Relaxed structures: BaPd2Cu3

In BaPd2Cu3, one Pd atom in 12 was replaced by Ag or Au. All runs used one cell of 36 atoms, in which the atoms and the lattice relaxed.

Ag substituting for Pd in BaPd2Cu3 (P6/mmm), 1 in 12, relaxed in r2SCAN:
{"group": "R32", "cell": {"a": 9.389, "c": 25.12}, "sites": [["Ag", "3a", 0, 0, 0], ["Ba", "9d", 0, 0.6582, 0], ["Ba", "9e", 0, 0.6667, 0.5], ["Cu", "18f", 0.0002, 0.1668, 0.0846], ["Cu", "18f", 0.0017, 0.1688, 0.7498], ["Cu", "18f", 0.0019, 0.1678, 0.5834], ["Pd", "3b", 0, 0, 0.5], ["Pd", "6c", 0, 0, 0.1676], ["Pd", "6c", 0, 0, 0.3332], ["Pd", "9d", 0, 0.3262, 0], ["Pd", "9e", 0, 0.3322, 0.5]]}

Ag substituting for Pd in BaPd2Cu3 (P6/mmm), 1 in 12, relaxed in PBEsol:
{"group": "R32", "cell": {"a": 9.253, "c": 25.052}, "sites": [["Ag", "3b", 0, 0, 0.5], ["Ba", "9d", 0, 0.6667, 0], ["Ba", "9e", 0, 0.6587, 0.5], ["Cu", "18f", 0.0002, 0.1668, 0.5845], ["Cu", "18f", 0.0016, 0.1684, 0.2498], ["Cu", "18f", 0.0017, 0.1677, 0.0834], ["Pd", "3a", 0, 0, 0], ["Pd", "6c", 0, 0, 0.1667], ["Pd", "6c", 0, 0, 0.3325], ["Pd", "9d", 0, 0.3324, 0], ["Pd", "9e", 0, 0.3272, 0.5]]}

Au substituting for Pd in BaPd2Cu3 (P6/mmm), 1 in 12, relaxed in r2SCAN:
{"group": "R32", "cell": {"a": 9.399, "c": 25.072}, "sites": [["Au", "3a", 0, 0, 0], ["Ba", "9d", 0, 0.66, 0], ["Ba", "9e", 0, 0.6669, 0.5], ["Cu", "18f", 0.0001, 0.1677, 0.084], ["Cu", "18f", 0.0012, 0.1675, 0.75], ["Cu", "18f", 0.0013, 0.1673, 0.5833], ["Pd", "3b", 0, 0, 0.5], ["Pd", "6c", 0, 0, 0.167], ["Pd", "6c", 0, 0, 0.3333], ["Pd", "9d", 0, 0.3308, 0], ["Pd", "9e", 0, 0.3334, 0.5]]}

Au substituting for Pd in BaPd2Cu3 (P6/mmm), 1 in 12, relaxed in PBEsol:
{"group": "R32", "cell": {"a": 9.26, "c": 25.012}, "sites": [["Au", "3a", 0, 0, 0], ["Ba", "9d", 0, 0.6598, 0], ["Ba", "9e", 0, 0.6669, 0.5], ["Cu", "18f", 0.0001, 0.1674, 0.084], ["Cu", "18f", 0.0012, 0.1675, 0.7499], ["Cu", "18f", 0.0013, 0.1674, 0.5833], ["Pd", "3b", 0, 0, 0.5], ["Pd", "6c", 0, 0, 0.1671], ["Pd", "6c", 0, 0, 0.3334], ["Pd", "9d", 0, 0.3307, 0], ["Pd", "9e", 0, 0.3334, 0.5]]}
